Crystal record: Sc2Ni2Ge3 (Cmcm)

The starting structure is a calculated one from the Alexandria database (agm005553294).

Method
The geometry is from r2SCAN (our DFT code, 500 eV cutoff) under symmetry constraints. Single-point runs followed with the hybrid HSE06 (our DFT code). Values from PBEsol (our DFT code) follow a separate relaxation.

Computing times, on virtual CPUs of a shared AMD EPYC server
Method | k-points | One run
r2SCAN (our DFT code) | 9×5×9 | 84 s on 2 CPUs
r2SCAN (VASP) | 9×5×9 | not given
PBEsol (our DFT code) | 9×5×9 | 1.9 min on 1 CPU
r2SCAN (our DFT code, second run) | 9×5×9 | 42 s on 2 CPUs
HSE06 (our DFT code) | 9×5×9 | 2.9 min on 16 CPUs
HSEsol (our DFT code) | 9×5×9 | 55 s on 16 CPUs
One run is the wall time to compute the 14-atom cell from scratch, at fixed geometry with those k-points, plus any analysis of its bands, orbitals and charges, which differs between methods.

The properties listed below are for a state with no moment on Ni. HSE06 tends to make a metal's bands too wide and its moments too large, so a GGA is often nearer to measurement. The density of states is a broadened average over interpolated bands, and can be 20% or more from the value at the Fermi level itself. The k-mesh alone can make changes of about 3% in the density of states, so its trend here is hardly resolved.

Structure
The crystal is orthorhombic (Cmcm). Its primitive cell in extended XYZ format, in Å:
14
Lattice="0.8831 -3.8347 0 0 0 6.5636 -7.8556 -3.8281 0" pbc="T T T"
Sc -7.022 -3.636 4.923
Sc 0.049 -4.027 1.641
Sc -1.743 -4.439 4.923
Sc -5.229 -3.223 1.641
Ni -2.861 -2.678 0.348
Ni -4.111 -4.985 6.215
Ni -4.111 -4.985 3.63
Ni -2.861 -2.678 2.934
Ge -4.164 -2.978 4.923
Ge -2.809 -4.685 1.641
Ge -0.69 -2.178 3.664
Ge -6.282 -5.485 2.899
Ge -6.282 -5.485 0.383
Ge -0.69 -2.178 6.181

Properties
Method | Formation energy (eV/atom) | Volume per atom (Å³) | Bulk modulus (GPa) | Density of states within 0.4 eV of E_F (states/eV per atom)
r2SCAN | −0.724 | 15.71 | n/a | 0.43
HSE06 | n/a | n/a | n/a | 0.33
PBEsol | −0.758 | 15.43 | 128 | 0.46

It has no band gap in r2SCAN, and the states at the Fermi level are mainly Sc d and Ni d. It has none in HSE06 or HSEsol either.

Stability
At 0 K, PBEsol finds no imaginary vibration at the zone centre.